Relaxed structures: ZrSnSe4

Sheets with different numbers of (100) layers were taken from layered ZrSnSe4, stacked as in the bulk. Indices refer to the conventional cell of the ordered crystal (C2/m). On the hexagonal axes of the simpler crystal in which Zr and Sn aren't told apart, (100) is of the type {0001}. Each sheet stands free in vacuum, and its atoms and in-plane lattice relaxed.

A sheet of ZrSnSe4 (C2/m), 1 layer, relaxed in PBE+D3(BJ):
6
Lattice="6.7141 0 0 0 3.7276 0 0 0 16.1891" pbc="T T F"
Se 4.433 0 6.481
Se 1.151 1.864 6.493
Sn 0 0 8.095
Zr 3.357 1.864 8.095
Se 2.281 0 9.708
Se 5.563 1.864 9.696

A sheet of ZrSnSe4 (C2/m), 2 layers, relaxed in PBE+D3(BJ):
12
Lattice="6.7057 0 0 0 3.7275 0 0 0 22.1817" pbc="T T F"
Se 4.434 0 6.419
Se 1.19 1.864 6.419
Sn 0.005 0 7.986
Zr 3.376 1.864 8.07
Se 2.286 0 9.639
Se 5.599 1.864 9.626
Se 1.213 1.864 12.543
Se 4.605 0 12.556
Zr 0.122 0 14.112
Sn 3.493 1.864 14.196
Se 2.309 0 15.763
Se 5.771 1.864 15.763

A sheet of ZrSnSe4 (C2/m), 4 layers, relaxed in PBE+D3(BJ):
24
Lattice="6.7121 0 0 0 3.7504 0 0 0 34.1669" pbc="T T F"
Se 4.472 0 6.46
Se 1.184 1.875 6.469
Sn 0.046 0 8.065
Zr 3.4 1.875 8.06
Se 2.328 0 9.662
Se 5.604 1.875 9.664
Se 4.651 0 12.504
Se 1.234 1.875 12.502
Zr 0.157 0 14.076
Sn 3.524 1.875 14.113
Se 2.359 0 15.692
Se 5.809 1.875 15.688
Se 4.697 0 18.479
Se 1.435 1.875 18.475
Sn 0.27 0 20.054
Zr 3.637 1.875 20.091
Se 2.56 0 21.665
Se 5.855 1.875 21.663
Se 4.902 0 24.503
Se 1.466 1.875 24.505
Zr 0.393 0 26.107
Sn 3.748 1.875 26.102
Se 2.61 0 27.698
Se 6.034 1.875 27.707
